Relaxed structures: ScGaAl6N8

One point defect at a time was put into ScGaAl6N8: N vacancy (next to 4 Al, 1 Ga and 1 Sc); Al vacancy (site 2 of 3). The perfect cell has 48 atoms. Its lattice was held, and the atoms relaxed.

A neutral N vacancy (next to 4 Al, 1 Ga and 1 Sc) in ScGaAl6N8 (C2/m), 48-atom cell, spin-polarized, relaxed in PBEsol (VASP):
47
Lattice="2.0565 -6.2658 4.1232 -2.0565 -6.2658 -4.1232 8.2299 0 0.0001" pbc="T T T"
Sc -1.877 -6.266 -4.109
N 4.073 -6.266 -4.12
N 0.014 -8.369 -2.147
N 4.112 -8.359 -2.132
Al 2.072 -8.336 -2.086
Al 6.158 -8.348 -2.057
Al 4.109 -6.266 -2.099
N 0.014 -4.163 -2.147
Al 2.072 -4.196 -2.086
N 4.112 -4.173 -2.132
Al 6.158 -4.184 -2.057
Al 0.002 -6.266 -1.995
N 2.061 -6.266 -2.001
N 6.133 -6.266 -1.936
N 0.062 -10.452 0.008
N 4.092 -10.462 -0.006
Al 6.139 -10.509 0
Al 2.096 -10.329 0.002
N 6.106 -8.375 0.002
Sc 8.213 -8.357 0.011
N 2.126 -8.337 -0.004
Ga 4.124 -8.341 -0.016
Al 2.073 -6.266 -0.001
N 4.107 -6.266 -0.003
Al 6.141 -6.266 0
N 8.224 -6.266 -0.006
N 2.126 -4.195 -0.004
Ga 4.124 -4.191 -0.016
N 6.106 -4.157 0.002
Sc 8.213 -4.175 0.011
Al 2.096 -2.202 0.002
N 0.062 -2.08 0.008
N 4.092 -2.07 -0.006
Al 6.139 -2.023 0
N 2.039 -6.266 1.951
Al 4.12 -6.266 1.983
N 6.167 -6.266 1.986
N 4.122 -8.364 2.119
Al 6.153 -8.356 2.067
Al 2.081 -8.327 2.078
Al 8.22 -6.266 2.115
Al 2.081 -4.204 2.078
N 4.122 -4.167 2.119
Al 6.153 -4.176 2.067
N 8.228 -8.354 2.162
N 8.228 -4.177 2.162
Ga 5.95 -6.266 4.111

A neutral Al vacancy (site 2 of 3) in ScGaAl6N8 (C2/m), 48-atom cell, spin-polarized, relaxed in PBEsol (VASP):
47
Lattice="2.0565 -6.2658 4.1232 -2.0565 -6.2658 -4.1232 8.2299 0 0.0001" pbc="T T T"
Sc 6.163 -6.266 -4.071
N 4.109 -8.359 -2.119
N 0.008 -8.324 -2.138
N 2.065 -6.266 -2.114
N 0.008 -4.208 -2.138
N 4.109 -4.173 -2.119
Al 6.157 -8.36 -2.042
Al 2.079 -8.317 -2.038
Al 0.073 -6.266 -1.995
Al 4.042 -6.266 -1.985
N 6.153 -6.266 -1.97
Al 2.079 -4.214 -2.038
Al 6.157 -4.171 -2.042
Al 2.088 -10.484 0.003
N 4.127 -10.46 -0.004
Al 6.151 -10.437 -0.004
N 8.212 -10.444 0.007
N 2.133 -8.517 -0.006
N 6.105 -8.387 0.002
Sc 0.066 -8.322 -0.003
Ga 4.068 -8.288 0.004
N 4.227 -6.266 -0.004
Al 6.155 -6.266 0.011
N 8.073 -6.266 0.012
Sc 0.066 -4.21 -0.003
Ga 4.068 -4.244 0.004
N 6.105 -4.145 0.002
N 2.133 -4.015 -0.006
N 4.127 -2.072 -0.004
Al 6.151 -2.095 -0.004
N 8.212 -2.087 0.007
Al 2.088 -2.048 0.003
Al 2.087 -8.307 2.014
N 2.053 -6.266 2.047
Al 4.062 -6.266 1.981
N 6.167 -6.266 2.026
Al 8.267 -6.266 2.013
Al 2.087 -4.225 2.014
Al 6.149 -8.351 2.064
N 8.231 -8.356 2.145
N 4.113 -8.333 2.107
N 4.113 -4.199 2.107
Al 6.149 -4.181 2.064
N 8.231 -4.176 2.145
N 4.159 -6.266 4.114
Ga 6.177 -6.266 4.086
N 8.177 -6.266 4.111
